Relaxed structures: BaSrHf2O6

The amount of Fe in BaSrHf2O6 was varied, by putting it in place of one Hf atom in cells of 40 and 20 atoms. In each cell the atoms and the lattice relaxed.

Fe substituting for Hf in BaSrHf2O6 (Cmmm), 12.5% Fe, spin-polarized, relaxed in r2SCAN (doubtful):
{"group": "C2/m", "cell": {"a": 16.326, "b": 8.279, "c": 11.605, "beta": 134.63}, "sites": [["Ba", "8j", 0.0021, 0.2447, 0.749], ["Fe", "2c", 0, 0, 0.5], ["Hf", "2a", 0, 0, 0], ["Hf", "2b", 0, 0.5, 0], ["Hf", "2d", 0, 0.5, 0.5], ["Hf", "4i", 0.2499, 0, 0.9996], ["Hf", "4i", 0.2499, 0.5, 0.4985], ["O", "4e", 0.25, 0.25, 0], ["O", "4f", 0.25, 0.25, 0.5], ["O", "4g", 0, 0.2503, 0], ["O", "4h", 0, 0.2475, 0.5], ["O", "4i", 0.1083, 0, 0.4896], ["O", "4i", 0.1119, 0.5, 0.9734], ["O", "4i", 0.1172, 0.5, 0.48], ["O", "4i", 0.1187, 0, 0.9872], ["O", "4i", 0.1313, 0, 0.253], ["O", "4i", 0.1338, 0, 0.747], ["O", "4i", 0.1375, 0.5, 0.7488], ["O", "4i", 0.144, 0.5, 0.2508], ["Sr", "8j", 0.2433, 0.2434, 0.7444]]}

Fe substituting for Hf in BaSrHf2O6 (Cmmm), 12.5% Fe, spin-polarized, relaxed in PBE:
{"group": "C2/m", "cell": {"a": 16.421, "b": 8.347, "c": 11.683, "beta": 134.55}, "sites": [["Ba", "8j", 0.0025, 0.2434, 0.7494], ["Fe", "2c", 0, 0, 0.5], ["Hf", "2a", 0, 0, 0], ["Hf", "2b", 0, 0.5, 0], ["Hf", "2d", 0, 0.5, 0.5], ["Hf", "4i", 0.249, 0.5, 0.498], ["Hf", "4i", 0.2494, 0.5, 0.999], ["O", "4e", 0.25, 0.25, 0], ["O", "4f", 0.25, 0.25, 0.5], ["O", "4g", 0, 0.2504, 0], ["O", "4h", 0, 0.2478, 0.5], ["O", "4i", 0.1059, 0, 0.486], ["O", "4i", 0.1079, 0.5, 0.9657], ["O", "4i", 0.114, 0.5, 0.4736], ["O", "4i", 0.1164, 0, 0.9826], ["O", "4i", 0.133, 0, 0.2536], ["O", "4i", 0.1377, 0, 0.7501], ["O", "4i", 0.14, 0.5, 0.7478], ["O", "4i", 0.1471, 0.5, 0.2507], ["Sr", "8j", 0.2425, 0.2418, 0.7436]]}

Fe substituting for Hf in BaSrHf2O6 (Cmmm), 25% Fe, spin-polarized, relaxed in r2SCAN:
20
Lattice="-4.0844 4.0718 -4.1112 -4.0844 -4.0718 4.1112 -4.0844 4.0651 4.1045" pbc="T T T"
O -4.084 2.123 -0.301
Sr -6.127 4.069 -0.299
O -4.084 0.002 1.726
O -8.169 0.078 1.734
Fe -8.169 2.033 1.756
O -6.187 2.033 1.756
Hf -4.084 2.033 1.756
O -8.169 3.988 1.779
O -4.084 4.063 1.787
Hf -8.169 6.101 1.753
O -6.134 6.101 1.753
Sr -6.127 -0.003 3.812
O -8.169 1.95 3.774
O -4.084 1.943 3.814
Ba -10.211 4.065 3.809
Ba -6.127 4.065 3.809
O -4.084 -1.956 3.851
O -6.066 -2.039 5.868
Hf -8.169 2.029 5.864
O -6.12 2.029 5.864

Fe substituting for Hf in BaSrHf2O6 (Cmmm), 25% Fe, spin-polarized, relaxed in PBE:
20
Lattice="-4.12 4.0921 -4.1489 -4.12 -4.0921 4.1489 -4.12 4.0819 4.1386" pbc="T T T"
O -4.12 2.208 -0.305
Sr -6.18 4.087 -0.303
O -4.12 0.002 1.652
O -8.24 0.083 1.676
Fe -8.24 2.041 1.771
O -6.239 2.041 1.771
Hf -4.12 2.041 1.771
Hf -8.24 6.128 1.766
O -6.189 6.128 1.766
O -8.24 3.999 1.866
O -4.12 4.081 1.89
Sr -6.18 -0.005 3.845
O -8.24 1.881 3.814
O -4.12 1.875 3.847
Ba -10.3 4.082 3.84
Ba -6.18 4.082 3.84
O -4.12 -1.89 3.877
O -6.121 -2.051 5.92
Hf -8.24 2.036 5.915
O -6.171 2.036 5.915
